Relaxed structures: SnGeS4

Sheets with different numbers of (001) layers were taken from layered SnGeS4, stacked as in the bulk. Each sheet stands free in vacuum, and its atoms and in-plane lattice relaxed.

SnGeS4 (I41/a), relaxed in r2SCAN+D3(BJ) (our DFT code):
{"group": "I4_1/a", "origin": 2, "cell": {"a": 5.116, "c": 22.116}, "sites": [["Ge", "4b", 0, 0.25, 0.625], ["S", "16f", 0.2325, 0.4842, 0.6909], ["Sn", "4a", 0, 0.25, 0.125]]}

SnGeS4 (I41/a), relaxed in LDA (our DFT code):
{"group": "I4_1/a", "origin": 2, "cell": {"a": 5.077, "c": 20.93}, "sites": [["Ge", "4b", 0, 0.25, 0.625], ["S", "16f", 0.2324, 0.4846, 0.695], ["Sn", "4a", 0, 0.25, 0.125]]}

SnGeS4 (I41/a), relaxed in rev-vdW-DF2 (CP2K):
{"group": "I4_1/a", "origin": 2, "cell": {"a": 5.189, "c": 21.646}, "sites": [["Ge", "4b", 0, 0.25, 0.625], ["S", "16f", 0.2321, 0.4842, 0.6938], ["Sn", "4a", 0, 0.25, 0.125]]}

A sheet of SnGeS4 (I41/a), 1 layer, relaxed in r2SCAN+D3(BJ) (our DFT code):
6
Lattice="5.0976 0 0 0 5.0976 0 0 0 15.9509" pbc="T T F"
S 1.188 1.361 6.513
S 3.91 3.737 6.513
Sn 2.549 0 7.975
Ge 0 2.549 7.975
S 3.91 1.361 9.438
S 1.188 3.737 9.438

A sheet of SnGeS4 (I41/a), 1 layer, relaxed in PBE+D3(BJ) (GPAW):
6
Lattice="5.1017 0 0 0 5.1017 0 0 0 15.9509" pbc="T T F"
S 1.192 1.359 6.49
S 3.91 3.743 6.49
Sn 2.551 0 7.975
Ge 0 2.551 7.975
S 3.91 1.359 9.461
S 1.192 3.743 9.461

A sheet of SnGeS4 (I41/a), 1 layer, relaxed in LDA (our DFT code):
6
Lattice="5.0312 0 0 0 5.0312 0 0 0 15.9509" pbc="T T F"
S 1.172 1.344 6.506
S 3.86 3.687 6.506
Sn 2.516 0 7.975
Ge 0 2.516 7.975
S 3.86 1.344 9.445
S 1.172 3.687 9.445

A sheet of SnGeS4 (I41/a), 1 layer, relaxed in rev-vdW-DF2 (CP2K):
6
Lattice="5.1439 0 0 0 5.1439 0 0 0 15.9509" pbc="T T F"
S 1.197 1.375 6.482
S 3.947 3.769 6.482
Sn 2.572 0 7.975
Ge 0 2.572 7.975
S 3.947 1.375 9.469
S 1.197 3.769 9.469

A sheet of SnGeS4 (I41/a), 2 layers, relaxed in r2SCAN+D3(BJ) (our DFT code):
12
Lattice="5.1104 0.0076 0 0.0076 5.1013 0 0 0 21.3777" pbc="T T F"
S 1.191 1.362 6.446
S 3.927 3.747 6.446
Sn 2.555 0.004 7.909
Ge 0.004 2.551 7.908
S 3.918 1.368 9.366
S 1.2 3.741 9.366
S 1.196 1.19 12.012
S 3.922 3.919 12.012
Ge 0 0 13.47
Sn 2.559 2.554 13.469
S 3.923 1.196 14.932
S 1.195 3.913 14.932

A sheet of SnGeS4 (I41/a), 2 layers, relaxed in PBE+D3(BJ) (GPAW):
12
Lattice="5.1215 0.0086 0 0.0085 5.1034 0 0 0 21.3777" pbc="T T F"
S 1.196 1.36 6.471
S 3.934 3.752 6.471
Sn 2.561 0.004 7.955
Ge 0.004 2.552 7.957
S 3.922 1.365 9.436
S 1.208 3.747 9.436
S 1.204 1.195 11.942
S 3.926 3.917 11.942
Ge 0 0 13.421
Sn 2.565 2.556 13.423
S 3.929 1.2 14.906
S 1.201 3.911 14.906

A sheet of SnGeS4 (I41/a), 2 layers, relaxed in LDA (our DFT code):
12
Lattice="5.0671 0.0094 0 0.0094 5.0378 0 0 0 21.3777" pbc="T T F"
S 1.176 1.349 6.594
S 3.9 3.698 6.594
Sn 2.534 0.005 8.055
Ge 0.005 2.519 8.068
S 3.881 1.348 9.53
S 1.195 3.699 9.53
S 1.191 1.18 11.848
S 3.886 3.867 11.848
Ge 0 0 13.309
Sn 2.538 2.524 13.323
S 3.896 1.179 14.784
S 1.181 3.868 14.784

A sheet of SnGeS4 (I41/a), 2 layers, relaxed in rev-vdW-DF2 (CP2K):
12
Lattice="5.1737 0.012 0 0.012 5.1555 0 0 0 21.3777" pbc="T T F"
S 1.201 1.382 6.473
S 3.984 3.785 6.473
Sn 2.587 0.006 7.959
Ge 0.006 2.578 7.973
S 3.965 1.384 9.456
S 1.22 3.783 9.456
S 1.214 1.206 11.921
S 3.971 3.962 11.921
Ge 0 0 13.405
Sn 2.593 2.584 13.419
S 3.978 1.208 14.904
S 1.207 3.96 14.904

A sheet of SnGeS4 (I41/a), 3 layers, relaxed in r2SCAN+D3(BJ) (our DFT code):
18
Lattice="5.1088 0 0 0 5.1088 0 0 0 26.8046" pbc="T T F"
S 1.187 1.363 6.388
S 3.921 3.746 6.388
Sn 2.554 0 7.847
Ge 0 2.554 7.849
S 3.914 1.364 9.307
S 1.195 3.745 9.307
S 1.196 1.188 11.944
S 3.913 3.921 11.944
Ge 0 0 13.402
Sn 2.554 2.554 13.402
S 3.921 1.196 14.861
S 1.188 3.913 14.861
S 1.364 1.195 17.497
S 3.745 3.914 17.497
Ge 2.554 0 18.955
Sn 0 2.554 18.958
S 3.746 1.187 20.416
S 1.363 3.921 20.416

A sheet of SnGeS4 (I41/a), 3 layers, relaxed in PBE+D3(BJ) (GPAW):
18
Lattice="5.1178 0 0 0 5.1178 0 0 0 26.8046" pbc="T T F"
S 1.192 1.362 6.483
S 3.926 3.756 6.483
Sn 2.559 0 7.961
Ge 0 2.559 7.967
S 3.915 1.362 9.445
S 1.203 3.756 9.445
S 1.203 1.193 11.923
S 3.915 3.925 11.923
Ge 0 0 13.402
Sn 2.559 2.559 13.402
S 3.925 1.203 14.882
S 1.193 3.915 14.882
S 1.362 1.203 17.36
S 3.756 3.915 17.36
Ge 2.559 0 18.838
Sn 0 2.559 18.843
S 3.756 1.192 20.322
S 1.362 3.926 20.322

A sheet of SnGeS4 (I41/a), 3 layers, relaxed in LDA (our DFT code):
18
Lattice="5.0596 0 0 0 5.0596 0 0 0 26.8046" pbc="T T F"
S 1.17 1.353 6.685
S 3.889 3.706 6.685
Sn 2.53 0 8.139
Ge 0 2.53 8.157
S 3.872 1.346 9.618
S 1.188 3.713 9.618
S 1.186 1.176 11.933
S 3.874 3.883 11.933
Ge 0 0 13.402
Sn 2.53 2.53 13.402
S 3.883 1.186 14.872
S 1.176 3.874 14.872
S 1.346 1.188 17.187
S 3.713 3.872 17.187
Ge 2.53 0 18.647
Sn 0 2.53 18.665
S 3.706 1.17 20.12
S 1.353 3.889 20.12

A sheet of SnGeS4 (I41/a), 3 layers, relaxed in rev-vdW-DF2 (CP2K):
18
Lattice="5.1716 0 0 0 5.1716 0 0 0 26.8046" pbc="T T F"
S 1.196 1.385 6.47
S 3.976 3.787 6.47
Sn 2.586 0 7.95
Ge 0 2.586 7.968
S 3.959 1.378 9.451
S 1.213 3.793 9.451
S 1.21 1.201 11.91
S 3.961 3.971 11.91
Ge 0 0 13.402
Sn 2.586 2.586 13.402
S 3.971 1.21 14.894
S 1.201 3.961 14.894
S 1.378 1.213 17.353
S 3.793 3.959 17.353
Ge 2.586 0 18.836
Sn 0 2.586 18.855
S 3.787 1.196 20.334
S 1.385 3.976 20.334
